Relaxed structures: MnO2

The crystal structure of MnO2 was changed from Pnma to anatase, rutile, P-3m1 or Pnnm. The composition was held, and the atoms and the lattice relaxed within each structure's symmetry.

MnO2 (Pnma), spin-polarized, not the ground state, relaxed in PBE+D3(BJ) (VASP):
{"group": "Pnma", "cell": {"a": 9.019, "b": 2.867, "c": 4.667}, "sites": [["Mn", "4c", 0.1348, 0.75, 0.5615], ["O", "4c", 0.0195, 0.25, 0.718], ["O", "4c", 0.2402, 0.25, 0.3933]]}

MnO2 (I41/amd), spin-polarized, not the ground state, relaxed in PBE+D3(BJ) (VASP):
{"group": "I4_1/amd", "origin": 2, "cell": {"a": 3.733, "c": 8.96}, "sites": [["Mn", "4a", 0, 0.25, 0.875], ["O", "8e", 0, 0.25, 0.0857]]}

MnO2 (P42/mnm), spin-polarized, not the ground state, relaxed in PBE+D3(BJ) (VASP):
{"group": "P4_2/mnm", "cell": {"a": 4.434, "c": 2.873}, "sites": [["Mn", "2a", 0, 0, 0], ["O", "4f", 0.195, 0.805, 0.5]]}

MnO2 (P-3m1), spin-polarized, relaxed in PBE+D3(BJ) (VASP):
{"group": "P-3m1", "cell": {"a": 2.872, "c": 4.583}, "sites": [["Mn", "1b", 0, 0, 0.5], ["O", "2d", "1/3", "2/3", 0.7091]]}

MnO2 (Pnnm), spin-polarized, not the ground state, relaxed in PBE+D3(BJ) (VASP):
{"group": "Pnnm", "cell": {"a": 4.337, "b": 4.514, "c": 2.868}, "sites": [["Mn", "2a", 0, 0, 0], ["O", "4g", 0.2207, 0.8291, 0.5]]}
